Relaxed structures: Bi3SbSeTe5

One point defect at a time was put into Bi3SbSeTe5: Se-on-Te antisite (site 2 of 5); Bi vacancy (site 2 of 3). The perfect cell has 30 atoms. Its lattice was held, and the atoms relaxed.

Bi3SbSeTe5 (P1), relaxed in PBE+D3(BJ) (VASP):
30
Lattice="0.8963 -4.32 -7.418 10.0621 2.16 -0.0846 -0.8963 -8.64 7.418" pbc="T T T"
Te 10.869 -2.163 -7.475
Sb 8.58 -2.157 -5.208
Te 4.343 -4.325 -4.443
Te 10.457 -4.32 -3.851
Se 6.854 -6.479 -3.05
Se 6.854 -2.159 -3.05
Bi 2.208 -8.64 -2.234
Bi 2.208 -4.32 -2.234
Bi 8.21 -8.637 -1.612
Bi 8.21 -4.317 -1.612
Bi 8.21 0.003 -1.612
Te 3.878 -10.801 -0.847
Te 3.878 -6.481 -0.847
Te 3.878 -2.161 -0.847
Te 9.972 -6.483 -0.057
Te 9.972 -2.163 -0.057
Te 6.197 -8.637 0.769
Te 6.197 -4.317 0.769
Te 6.197 0.003 0.769
Bi 1.915 -10.801 1.481
Bi 1.915 -6.481 1.481
Bi 1.915 -2.161 1.481
Sb 7.684 -6.477 2.21
Sb 7.684 -2.157 2.21
Te 3.446 -8.645 2.975
Te 3.446 -4.325 2.975
Te 9.56 -8.64 3.567
Te 9.56 -4.32 3.567
Se 5.958 -6.479 4.368
Bi 1.311 -8.64 5.184

A neutral Se-on-Te antisite (site 2 of 5) in Bi3SbSeTe5 (P1), 30-atom cell, relaxed in PBE+D3(BJ) (VASP):
30
Lattice="0.8963 -4.32 -7.418 10.0621 2.16 -0.0846 -0.8963 -8.64 7.418" pbc="T T T"
Sb 8.643 -2.151 -5.241
Te 4.333 -4.322 -4.459
Te 10.461 -4.324 -3.844
Se 6.944 -2.104 -3.076
Se 6.888 -6.535 -3.01
Bi 2.214 -8.638 -2.234
Bi 2.224 -4.322 -2.229
Bi 8.262 -8.698 -1.565
Bi 8.206 -4.315 -1.62
Bi 8.277 0.063 -1.566
Te 3.867 -10.81 -0.85
Te 3.883 -6.486 -0.838
Te 3.867 -2.146 -0.846
Te 9.972 -6.475 -0.056
Te 9.975 -2.169 -0.055
Te 6.202 -8.65 0.779
Te 6.197 -4.312 0.765
Te 6.217 0.01 0.775
Bi 1.852 -10.844 1.444
Bi 1.853 -2.114 1.444
Bi 1.902 -6.483 1.48
Sb 7.677 -6.478 2.21
Sb 7.686 -2.164 2.224
Te 3.405 -4.272 2.934
Te 3.355 -8.697 2.984
Te 9.569 -8.637 3.566
Te 9.561 -4.32 3.567
Se 5.965 -6.48 4.378
Bi 1.245 -8.64 5.23
Se 9.074 -6.486 7.31

A neutral Bi vacancy (site 2 of 3) in Bi3SbSeTe5 (P1), 30-atom cell, relaxed in PBE+D3(BJ) (VASP):
29
Lattice="0.8963 -4.32 -7.418 10.0621 2.16 -0.0846 -0.8963 -8.64 7.418" pbc="T T T"
Sb 8.512 -2.168 -5.098
Te 4.259 -4.339 -4.481
Te 10.39 -4.335 -3.719
Se 6.817 -6.558 -3.096
Se 6.86 -2.136 -3.065
Bi 2.3 -8.607 -2.257
Bi 2.215 -4.313 -2.22
Bi 8.193 -8.566 -1.666
Bi 8.186 -0.092 -1.637
Te 3.939 -10.778 -0.819
Te 3.987 -6.427 -0.809
Te 3.872 -2.173 -0.732
Te 10.006 -10.795 -0.079
Te 10.011 -6.426 -0.114
Te 9.949 -2.236 -0.093
Te 6.36 -4.32 0.62
Te 6.202 -8.613 0.761
Te 6.149 -0.014 0.81
Bi 1.825 -10.735 1.404
Bi 1.979 -6.479 1.486
Bi 1.648 -2.23 1.525
Sb 7.674 -6.414 2.151
Sb 7.593 -2.203 2.276
Te 3.513 -4.283 2.922
Te 3.473 -8.66 2.962
Te 9.582 -8.638 3.602
Te 9.607 -4.308 3.582
Se 5.999 -6.474 4.33
Bi 1.371 -8.678 5.249
